InGaMgSe4 (R3m)

InGaMgSe4 was modelled from InGaZnO4 (R3m) by replacing Zn by Mg, then replacing O by Se.

Method
The geometry is from r2SCAN (our DFT code, 500 eV cutoff) under symmetry constraints. Values from the hybrid HSE06 (our DFT code), PBEsol (our DFT code) and the machine-learned potential SevenNet-l3i5 follow a separate relaxation.

Computing times, on virtual CPUs of a shared AMD EPYC server
Method | k-points | One run
r2SCAN (our DFT code) | 7×7×7 | 2.2 min on 1 CPU
PBEsol (our DFT code) | 7×7×7 | 68 s on 1 CPU
revTPSS (VASP) | 7×7×7 | not given
SCAN+rVV10 (VASP) | 7×7×7 | not given
HISS (our DFT code) | 4×4×4 | 2 min on 2 CPUs
HSE06 (our DFT code) | 4×4×4 | 1.8 min on 2 CPUs
SevenNet-l3i5 | n/a | under 1 s on 1 CPU
One run is the wall time to compute the 7-atom cell from scratch, at fixed geometry with those k-points, plus any analysis of its bands, orbitals and charges, which differs between methods. Semilocal runs correct the energies, forces and stresses of HISS (our DFT code) and HSE06 (our DFT code) for a coarse k-mesh, and a single run's time leaves them out.

The cell's proportions changed by 24% as it relaxed. The HSE06 k-mesh is coarse, which can put its gap about 0.05 eV off.

Structure
data_InGaMgSe4
_symmetry_space_group_name_H-M 'R3m'
_symmetry_Int_Tables_number 160
_cell_length_a 4.044
_cell_length_b 4.044
_cell_length_c 38.415
_cell_angle_alpha 90
_cell_angle_beta 90
_cell_angle_gamma 120
loop_
_atom_site_label
_atom_site_fract_x
_atom_site_fract_y
_atom_site_fract_z
Se1 0 0 0.0904
Se2 0 0 0.3469
Se3 0 0 0.5107
Se4 0 0 0.9209
Mg1 0 0 0.9929
Ga1 0 0 0.4482
In1 0 0 0.2186

Mg has 4 Se at 2.47 to 2.77 Å; In has 6 Se at 2.71 to 2.82 Å; Ga has 4 Se at 2.40 to 2.52 Å.

Properties
Band gap (eV): r2SCAN gives 0.11, HSE06 gives 0.49, PBEsol gives 0.12
Formation energy (eV/atom): r2SCAN gives −0.827, HSE06 gives −0.787, PBEsol gives −0.648, SevenNet-l3i5 gives −0.666
Volume per atom (Å³): r2SCAN gives 25.91, HSE06 gives 25.96, PBEsol gives 25.26, SevenNet-l3i5 gives 27.67
Bulk modulus (GPa): r2SCAN gives 40, PBEsol gives 45, SevenNet-l3i5 gives 24
Harmonic-mean electron mass (m_e): HSE06 gives 0.136
Harmonic-mean hole mass (m_e): HSE06 gives 0.47

The r2SCAN gap is so narrow that the bands may be crossed or inverted. The hybrid HISS in our DFT code disagrees on the band gap, giving 0.83 eV.

Stability
At 0 K, PBEsol finds no imaginary vibration at the zone centre.